Relaxed structures: FeN

The amount of Se in strained FeN was varied, by putting it in place of one N atom in cells of 32, 16 and 8 atoms. In each cell the atoms and the lattice normal to the strained plane relaxed.

Se substituting for N in FeN (I-4m2), under +2.4% of biaxial strain in the (001) plane, 6.25% Se, relaxed in PBEsol (VASP):
{"group": "I-42m", "cell": {"a": 8.575, "c": 8.316}, "sites": [["Fe", "8i", 0.1271, 0.1271, 0.6177], ["Fe", "8i", 0.1535, 0.1535, 0.1536], ["Fe", "16j", 0.1195, 0.3746, 0.3734], ["N", "2b", 0, 0, 0.5], ["N", "4c", 0, 0.5, 0], ["N", "8i", 0.249, 0.249, 0.4904], ["N", "16j", 0.0078, 0.2506, 0.7477], ["Se", "2a", 0, 0, 0]]}

Se substituting for N in FeN (I-4m2), under +2.4% of biaxial strain in the (001) plane, 12.5% Se, spin-polarized, relaxed in PBEsol (VASP):
{"group": "I-4m2", "cell": {"a": 6.064, "c": 8.682}, "sites": [["Fe", "8i", 0, 0.2463, 0.3772], ["Fe", "8i", 0, 0.3, 0.8496], ["N", "2b", 0, 0, 0.5], ["N", "4f", 0, 0.5, 0.0084], ["N", "8h", 0.2405, 0.2595, 0.25], ["Se", "2a", 0, 0, 0]]}

Se substituting for N in FeN (I-4m2), under +2.4% of biaxial strain in the (001) plane, 25% Se, relaxed in PBEsol (VASP):
{"group": "I-42m", "cell": {"a": 4.288, "c": 9.183}, "sites": [["Fe", "8i", 0.2074, 0.2074, 0.8504], ["N", "2a", 0, 0, 0], ["N", "4d", 0, 0.5, 0.25], ["Se", "2b", 0, 0, 0.5]]}
